Relaxed structures: Zn3S2Te

In Zn3S2Te, one Zn atom in 12 (next to 3 S and 1 Te) was replaced by Mg or Al. All runs used one cell of 24 atoms, in which the atoms and the lattice relaxed.

Zn3S2Te (R3m), relaxed in PBEsol+D3(BJ) (SIESTA):
{"group": "R3m", "cell": {"a": 3.95, "c": 29.194}, "sites": [["S", "3a", 0, 0, 0.0882], ["S", "3a", 0, 0, 0.5242], ["Te", "3a", 0, 0, 0.3037], ["Zn", "3a", 0, 0, 0.0093], ["Zn", "3a", 0, 0, 0.2137], ["Zn", "3a", 0, 0, 0.4442]]}

Mg substituting for Zn (next to 3 S and 1 Te) in Zn3S2Te (R3m), 1 in 12, relaxed in r2SCAN (VASP):
{"group": "R3m", "cell": {"a": 8.01, "c": 29.443}, "sites": [["Mg", "3a", 0, 0, 0.2117], ["S", "3a", 0, 0, 0.0881], ["S", "3a", 0, 0, 0.5247], ["S", "9b", 0.0006, 0.5003, 0.0875], ["S", "9b", 0.0106, 0.5053, 0.5236], ["Te", "3a", 0, 0, 0.3057], ["Te", "9b", 0.0001, 0.5, 0.3047], ["Zn", "3a", 0, 0, 0.0086], ["Zn", "3a", 0, 0, 0.4449], ["Zn", "9b", 0.0001, 0.5001, 0.0086], ["Zn", "9b", 0.0033, 0.5016, 0.4441], ["Zn", "9b", 0.1671, 0.3341, 0.5481]]}

Mg substituting for Zn (next to 3 S and 1 Te) in Zn3S2Te (R3m), 1 in 12, relaxed in PBEsol (GPAW):
{"group": "R3m", "cell": {"a": 7.957, "c": 29.248}, "sites": [["Mg", "3a", 0, 0, 0.2112], ["S", "3a", 0, 0, 0.0885], ["S", "3a", 0, 0, 0.5248], ["S", "9b", 0.0007, 0.5004, 0.0875], ["S", "9b", 0.0127, 0.5063, 0.5236], ["Te", "3a", 0, 0, 0.3056], ["Te", "9b", 0.1667, 0.3335, 0.6379], ["Zn", "3a", 0, 0, 0.0089], ["Zn", "3a", 0, 0, 0.4447], ["Zn", "9b", 0, 0.5, 0.0086], ["Zn", "9b", 0.0038, 0.5019, 0.444], ["Zn", "9b", 0.1668, 0.3337, 0.5483]]}

Mg substituting for Zn (next to 3 S and 1 Te) in Zn3S2Te (R3m), 1 in 12, relaxed in PBEsol+D3(BJ) (SIESTA):
{"group": "R3m", "cell": {"a": 7.947, "c": 29.22}, "sites": [["Mg", "3a", 0, 0, 0.7885], ["S", "3a", 0, 0, 0.4754], ["S", "3a", 0, 0, 0.911], ["S", "9b", 0.167, 0.3341, 0.2451], ["S", "9b", 0.1722, 0.3444, 0.8098], ["Te", "3a", 0, 0, 0.6946], ["Te", "9b", 0.0002, 0.5001, 0.696], ["Zn", "3a", 0, 0, 0.5555], ["Zn", "3a", 0, 0, 0.9904], ["Zn", "9b", 0, 0.5, 0.7862], ["Zn", "9b", 0.0006, 0.5003, 0.9906], ["Zn", "9b", 0.1682, 0.3364, 0.8895]]}

Al substituting for Zn (next to 3 S and 1 Te) in Zn3S2Te (R3m), 1 in 12, relaxed in r2SCAN (VASP):
{"group": "R3m", "cell": {"a": 8.046, "c": 29.291}, "sites": [["Al", "3a", 0, 0, 0.2122], ["S", "3a", 0, 0, 0.0877], ["S", "3a", 0, 0, 0.5243], ["S", "9b", 0.0001, 0.5001, 0.0882], ["S", "9b", 0.1705, 0.3411, 0.8583], ["Te", "3a", 0, 0, 0.3037], ["Te", "9b", 0.1669, 0.3338, 0.6381], ["Zn", "3a", 0, 0, 0.0084], ["Zn", "3a", 0, 0, 0.4439], ["Zn", "9b", 0.005, 0.5025, 0.2145], ["Zn", "9b", 0.1671, 0.3342, 0.7765], ["Zn", "9b", 0.1679, 0.3358, 0.342]]}

Al substituting for Zn (next to 3 S and 1 Te) in Zn3S2Te (R3m), 1 in 12, relaxed in PBEsol (GPAW):
{"group": "R3m", "cell": {"a": 7.991, "c": 29.067}, "sites": [["Al", "3a", 0, 0, 0.7885], ["S", "3a", 0, 0, 0.4755], ["S", "3a", 0, 0, 0.9115], ["S", "9b", 0.0025, 0.5013, 0.4751], ["S", "9b", 0.1669, 0.3337, 0.2452], ["Te", "3a", 0, 0, 0.6964], ["Te", "9b", 0.0009, 0.5005, 0.6952], ["Zn", "3a", 0, 0, 0.5562], ["Zn", "3a", 0, 0, 0.991], ["Zn", "9b", 0.0018, 0.5009, 0.9915], ["Zn", "9b", 0.1669, 0.3338, 0.8902], ["Zn", "9b", 0.1688, 0.3376, 0.1187]]}

Al substituting for Zn (next to 3 S and 1 Te) in Zn3S2Te (R3m), 1 in 12, relaxed in PBEsol+D3(BJ) (SIESTA):
{"group": "R3m", "cell": {"a": 7.993, "c": 28.924}, "sites": [["Al", "3a", 0, 0, 0.7905], ["S", "3a", 0, 0, 0.4752], ["S", "3a", 0, 0, 0.91], ["S", "9b", 0.0001, 0.5001, 0.475], ["S", "9b", 0.1671, 0.3341, 0.2444], ["Te", "3a", 0, 0, 0.698], ["Te", "9b", 0.0011, 0.5005, 0.6953], ["Zn", "3a", 0, 0, 0.5562], ["Zn", "3a", 0, 0, 0.9899], ["Zn", "9b", 0.1668, 0.3335, 0.3243], ["Zn", "9b", 0.1673, 0.3345, 0.8903], ["Zn", "9b", 0.1681, 0.3362, 0.1197]]}
